Relaxed structures: CrSeI

Sheets with different numbers of (100) layers were taken from layered CrSeI, stacked as in the bulk. Indices refer to the conventional cell of the ordered crystal (P21/m). Each sheet stands free in vacuum, and its atoms and in-plane lattice relaxed.

A sheet of CrSeI (P21/m), 1 layer, spin-polarized, relaxed in r2SCAN+rVV10:
6
Lattice="6.5951 0 0 0 3.7609 0 0 0 16.2474" pbc="T T F"
I 3.835 0.94 6.489
Se 0.537 2.821 6.77
Cr 1.503 0.94 8.093
Cr 5.092 2.821 8.155
Se 6.058 0.94 9.477
I 2.761 2.821 9.758

A sheet of CrSeI (P21/m), 1 layer, spin-polarized, relaxed in rVV10:
6
Lattice="6.6661 0 0 0 3.798 0 0 0 16.2474" pbc="T T F"
I 3.872 0.949 6.466
Se 0.543 2.848 6.759
Cr 1.517 0.949 8.089
Cr 5.149 2.848 8.158
Se 6.123 0.949 9.489
I 2.794 2.848 9.781

A sheet of CrSeI (P21/m), 2 layers, spin-polarized, relaxed in r2SCAN+rVV10:
12
Lattice="6.601 0 0 0 3.7604 0 0 0 22.6508" pbc="T T F"
I 3.836 0.94 6.433
Se 0.526 2.82 6.708
Cr 1.496 0.94 8.026
Cr 5.093 2.82 8.104
Se 6.066 0.94 9.428
I 2.751 2.82 9.683
I 4.234 0.94 12.968
Se 0.919 2.82 13.223
Cr 1.892 0.94 14.546
Cr 5.489 2.82 14.625
Se 6.459 0.94 15.943
I 3.148 2.82 16.217

A sheet of CrSeI (P21/m), 2 layers, spin-polarized, relaxed in rVV10:
12
Lattice="6.6791 0 0 0 3.799 0 0 0 22.6508" pbc="T T F"
I 3.846 0.95 6.449
Se 0.496 2.849 6.733
Cr 1.477 0.95 8.057
Cr 5.123 2.849 8.147
Se 6.109 0.95 9.476
I 2.752 2.849 9.736
I 4.315 0.95 12.915
Se 0.958 2.849 13.174
Cr 1.944 0.95 14.504
Cr 5.59 2.849 14.594
Se 6.571 0.95 15.918
I 3.221 2.849 16.202
